Relaxed structures: Ga2AsSb

One point defect at a time was put into Ga2AsSb: Ga vacancy (next to 4 As); Sb vacancy (site 1 of 2); As-on-Sb antisite (site 1 of 2). The perfect cell has 32 atoms. Its lattice was held, and the atoms relaxed.

A neutral Ga vacancy (next to 4 As) in Ga2AsSb (R3m), 32-atom cell, relaxed in PBEsol:
{"group": "R3m", "cell": {"a": 8.334, "c": 40.835}, "sites": [["As", "3a", 0, 0, 0.1974], ["As", "3a", 0, 0, 0.9336], ["As", "9b", 0.0173, 0.5086, 0.9321], ["As", "9b", 0.1673, 0.3345, 0.5238], ["Ga", "3a", 0, 0, 0.5062], ["Ga", "3a", 0, 0, 0.75], ["Ga", "3a", 0, 0, 0.9933], ["Ga", "9b", 0.0005, 0.5003, 0.9913], ["Ga", "9b", 0.0106, 0.5053, 0.2515], ["Ga", "9b", 0.1667, 0.3334, 0.0827], ["Ga", "9b", 0.1714, 0.3429, 0.8407], ["Sb", "3a", 0, 0, 0.4406], ["Sb", "3a", 0, 0, 0.6849], ["Sb", "9b", 0.1673, 0.3345, 0.0181], ["Sb", "9b", 0.1678, 0.3356, 0.7745]]}

A neutral Sb vacancy (site 1 of 2) in Ga2AsSb (R3m), 32-atom cell, relaxed in PBEsol:
{"group": "R3m", "cell": {"a": 8.334, "c": 40.835}, "sites": [["As", "3a", 0, 0, 0.1892], ["As", "3a", 0, 0, 0.9357], ["As", "9b", 0.1667, 0.3334, 0.268], ["As", "9b", 0.1697, 0.3395, 0.5216], ["Ga", "3a", 0, 0, 0.2494], ["Ga", "3a", 0, 0, 0.5122], ["Ga", "3a", 0, 0, 0.7525], ["Ga", "3a", 0, 0, 0.9972], ["Ga", "9b", 0.0003, 0.5001, 0.9947], ["Ga", "9b", 0.1667, 0.3335, 0.5828], ["Ga", "9b", 0.1698, 0.3395, 0.8346], ["Ga", "9b", 0.2019, 0.4037, 0.0866], ["Sb", "3a", 0, 0, 0.6867], ["Sb", "9b", 0.1691, 0.3383, 0.0208], ["Sb", "9b", 0.1735, 0.347, 0.7701]]}

A neutral As-on-Sb antisite (site 1 of 2) in Ga2AsSb (R3m), 32-atom cell, relaxed in PBEsol:
{"group": "R3m", "cell": {"a": 8.334, "c": 40.835}, "sites": [["As", "3a", 0, 0, 0.1895], ["As", "3a", 0, 0, 0.44], ["As", "3a", 0, 0, 0.9355], ["As", "9b", 0.0003, 0.5001, 0.935], ["As", "9b", 0.0018, 0.5009, 0.1891], ["Ga", "3a", 0, 0, 0.2498], ["Ga", "3a", 0, 0, 0.5018], ["Ga", "3a", 0, 0, 0.7498], ["Ga", "3a", 0, 0, 0.9964], ["Ga", "9b", 0.0004, 0.5002, 0.995], ["Ga", "9b", 0.0008, 0.5004, 0.5045], ["Ga", "9b", 0.0009, 0.5005, 0.2498], ["Ga", "9b", 0.1738, 0.3477, 0.0845], ["Sb", "3a", 0, 0, 0.6853], ["Sb", "9b", 0.1668, 0.3335, 0.7731], ["Sb", "9b", 0.1681, 0.3362, 0.0195]]}
